Trigonal TiBiAl2O6 from first principles

This crystal was modelled from LaBiFe2O6 (R32; itself made from LaAlO3 by substitution) by replacing Fe by Al, then replacing La by Ti.

Structure relaxed by PBEsol in the program VASP. Relaxed separately: the machine-learned potential MACE-MPA-0.

Computing times, on virtual CPUs of a shared server
Method | k-points | One run
PBEsol (VASP) | 7×7×7 | 3.1 min on 2 CPUs
SCAN (VASP) | 7×7×7 | 3.7 min on 6 CPUs
MACE-MPA-0 | n/a | under 1 s on 1 CPU
One run is the wall time to compute the 10-atom cell from scratch, at fixed geometry with those k-points, plus any analysis of its bands, orbitals and charges, which differs between methods.

A machine-learned potential finds that this structure, once disturbed, distorts and gains at least 73 meV per atom. The density of states is a broadened average over interpolated bands, and can be 20% or more from the value at the Fermi level itself. PBEsol often misses the gap of magnetic compounds like this one. Bulk TiBiAl2O6 was computed with parallel spins. At its relaxed geometry under PBEsol, one antiparallel start ends about 120 meV per magnetic atom higher, and no other order was tried.

{"space_group": "R32 (No. 155, hexagonal axes)", "abc_angstrom": [5.215, 5.215, 12.811], "angles": [90, 90, 120], "sites": [["O", "9d", 0, 0.3875, 0], ["O", "9e", 0, 0.5649, 0.5], ["Al", "6c", 0, 0, 0.2484], ["Ti", "3a", 0, 0, 0], ["Bi", "3b", 0, 0, 0.5]]}

Property | PBEsol | MACE-MPA-0
Formation energy (eV/atom) | −2.439 | −2.487
Spin moment per atom (μB) | 0.10 | n/a
Volume per atom (Å³) | 10.06 | 10.37
Density of states at E_F (states/eV per atom) | 0.32 | n/a

It has no band gap in PBEsol, and the states at the Fermi level are mainly Ti d.

At 0 K, MACE-MPA-0 finds it unstable, with imaginary vibration at the zone centre (down to 245i cm⁻¹).